Relaxed structures: SnGe2Si5

In SnGe2Si5, every Sn atom was replaced by C or Pb. Each began in the structure of SnGe2Si5, and the atoms and the lattice relaxed within its symmetry.

SnGe2Si5 (Pmm2), relaxed in LDA (VASP):
{"group": "Pmm2", "cell": {"a": 3.959, "b": 3.964, "c": 11.252}, "sites": [["Ge", "1b", 0, 0.5, 0.6345], ["Ge", "1c", 0.5, 0, 0.8774], ["Si", "1a", 0, 0, 0.2309], ["Si", "1a", 0, 0, 0.756], ["Si", "1b", 0, 0.5, 0.1158], ["Si", "1d", 0.5, 0.5, 0.5136], ["Si", "1d", 0.5, 0.5, 0.9993], ["Sn", "1c", 0.5, 0, 0.3727]]}

SnGe2Si5 (Pmm2), relaxed in r2SCAN+SOC (our DFT code):
{"group": "Pmm2", "cell": {"a": 3.977, "b": 3.981, "c": 11.308}, "sites": [["Ge", "1b", 0, 0.5, 0.6343], ["Ge", "1c", 0.5, 0, 0.877], ["Si", "1a", 0, 0, 0.2316], ["Si", "1a", 0, 0, 0.7557], ["Si", "1b", 0, 0.5, 0.1159], ["Si", "1d", 0.5, 0.5, 0.5136], ["Si", "1d", 0.5, 0.5, 0.9988], ["Sn", "1c", 0.5, 0, 0.373]]}

SnGe2Si5 (Pmm2), relaxed in HSE06 (our DFT code):
{"group": "Pmm2", "cell": {"a": 3.977, "b": 3.98, "c": 11.306}, "sites": [["Ge", "1b", 0, 0.5, 0.6341], ["Ge", "1c", 0.5, 0, 0.8772], ["Si", "1a", 0, 0, 0.2317], ["Si", "1a", 0, 0, 0.7557], ["Si", "1b", 0, 0.5, 0.1161], ["Si", "1d", 0.5, 0.5, 0.5131], ["Si", "1d", 0.5, 0.5, 0.9992], ["Sn", "1c", 0.5, 0, 0.3728]]}

SnGe2Si5 (Pmm2), relaxed in r2SCAN0+SOC (our DFT code):
{"group": "Pmm2", "cell": {"a": 3.958, "b": 3.962, "c": 11.257}, "sites": [["Ge", "1b", 0, 0.5, 0.6341], ["Ge", "1c", 0.5, 0, 0.8769], ["Si", "1a", 0, 0, 0.2322], ["Si", "1a", 0, 0, 0.7556], ["Si", "1b", 0, 0.5, 0.1161], ["Si", "1d", 0.5, 0.5, 0.5133], ["Si", "1d", 0.5, 0.5, 0.9987], ["Sn", "1c", 0.5, 0, 0.3731]]}

SnGe2Si5 (Pmm2), relaxed in optB88-vdW (SIESTA):
{"group": "Pmm2", "cell": {"a": 4.048, "b": 4.052, "c": 11.5}, "sites": [["Ge", "1b", 0, 0.5, 0.634], ["Ge", "1c", 0.5, 0, 0.8775], ["Si", "1a", 0, 0, 0.2316], ["Si", "1a", 0, 0, 0.7558], ["Si", "1b", 0, 0.5, 0.1162], ["Si", "1d", 0.5, 0.5, 0.5126], ["Si", "1d", 0.5, 0.5, 0.9997], ["Sn", "1c", 0.5, 0, 0.3726]]}

CGe2Si5 (Pmm2), relaxed in LDA (VASP):
{"group": "Pmm2", "cell": {"a": 3.662, "b": 3.664, "c": 10.482}, "sites": [["C", "1b", 0, 0.5, 0.6271], ["Ge", "1b", 0, 0.5, 0.1227], ["Ge", "1c", 0.5, 0, 0.398], ["Si", "1a", 0, 0, 0.2609], ["Si", "1a", 0, 0, 0.7186], ["Si", "1c", 0.5, 0, 0.8521], ["Si", "1d", 0.5, 0.5, 0.5367], ["Si", "1d", 0.5, 0.5, 0.9839]]}

CGe2Si5 (Pmm2), relaxed in HSE06 (our DFT code):
{"group": "Pmm2", "cell": {"a": 3.675, "b": 3.684, "c": 10.532}, "sites": [["C", "1b", 0, 0.5, 0.6269], ["Ge", "1b", 0, 0.5, 0.1231], ["Ge", "1c", 0.5, 0, 0.3971], ["Si", "1a", 0, 0, 0.2603], ["Si", "1a", 0, 0, 0.7197], ["Si", "1c", 0.5, 0, 0.8532], ["Si", "1d", 0.5, 0.5, 0.5346], ["Si", "1d", 0.5, 0.5, 0.985]]}

CGe2Si5 (Pmm2), relaxed in optB88-vdW (SIESTA):
{"group": "Pmm2", "cell": {"a": 3.738, "b": 3.746, "c": 10.718}, "sites": [["C", "1b", 0, 0.5, 0.6272], ["Ge", "1b", 0, 0.5, 0.1228], ["Ge", "1c", 0.5, 0, 0.3968], ["Si", "1a", 0, 0, 0.2602], ["Si", "1a", 0, 0, 0.721], ["Si", "1c", 0.5, 0, 0.8535], ["Si", "1d", 0.5, 0.5, 0.5339], ["Si", "1d", 0.5, 0.5, 0.9846]]}

PbGe2Si5 (Pmm2), relaxed in LDA (VASP):
{"group": "Pmm2", "cell": {"a": 3.98, "b": 3.984, "c": 11.389}, "sites": [["Ge", "1b", 0, 0.5, 0.6382], ["Ge", "1c", 0.5, 0, 0.8775], ["Pb", "1c", 0.5, 0, 0.3725], ["Si", "1a", 0, 0, 0.2244], ["Si", "1a", 0, 0, 0.758], ["Si", "1b", 0, 0.5, 0.1121], ["Si", "1d", 0.5, 0.5, 0.5198], ["Si", "1d", 0.5, 0.5, 0.9975]]}

PbGe2Si5 (Pmm2), relaxed in r2SCAN+SOC (our DFT code):
{"group": "Pmm2", "cell": {"a": 3.992, "b": 3.996, "c": 11.417}, "sites": [["Ge", "1b", 0, 0.5, 0.6371], ["Ge", "1c", 0.5, 0, 0.8771], ["Pb", "1c", 0.5, 0, 0.3729], ["Si", "1a", 0, 0, 0.2268], ["Si", "1a", 0, 0, 0.7572], ["Si", "1b", 0, 0.5, 0.1132], ["Si", "1d", 0.5, 0.5, 0.5183], ["Si", "1d", 0.5, 0.5, 0.9974]]}

PbGe2Si5 (Pmm2), relaxed in HSE06 (our DFT code):
{"group": "Pmm2", "cell": {"a": 3.996, "b": 3.999, "c": 11.41}, "sites": [["Ge", "1b", 0, 0.5, 0.6369], ["Ge", "1c", 0.5, 0, 0.8773], ["Pb", "1c", 0.5, 0, 0.3728], ["Si", "1a", 0, 0, 0.2269], ["Si", "1a", 0, 0, 0.7572], ["Si", "1b", 0, 0.5, 0.1133], ["Si", "1d", 0.5, 0.5, 0.5178], ["Si", "1d", 0.5, 0.5, 0.9977]]}

PbGe2Si5 (Pmm2), relaxed in r2SCAN0+SOC (our DFT code):
{"group": "Pmm2", "cell": {"a": 3.973, "b": 3.978, "c": 11.34}, "sites": [["Ge", "1b", 0, 0.5, 0.6364], ["Ge", "1c", 0.5, 0, 0.877], ["Pb", "1c", 0.5, 0, 0.3731], ["Si", "1a", 0, 0, 0.2284], ["Si", "1a", 0, 0, 0.7568], ["Si", "1b", 0, 0.5, 0.1139], ["Si", "1d", 0.5, 0.5, 0.517], ["Si", "1d", 0.5, 0.5, 0.9974]]}

PbGe2Si5 (Pmm2), relaxed in optB88-vdW (SIESTA):
{"group": "Pmm2", "cell": {"a": 4.068, "b": 4.073, "c": 11.643}, "sites": [["Ge", "1b", 0, 0.5, 0.6375], ["Ge", "1c", 0.5, 0, 0.8776], ["Pb", "1c", 0.5, 0, 0.3725], ["Si", "1a", 0, 0, 0.2258], ["Si", "1a", 0, 0, 0.7577], ["Si", "1b", 0, 0.5, 0.1127], ["Si", "1d", 0.5, 0.5, 0.5184], ["Si", "1d", 0.5, 0.5, 0.9978]]}
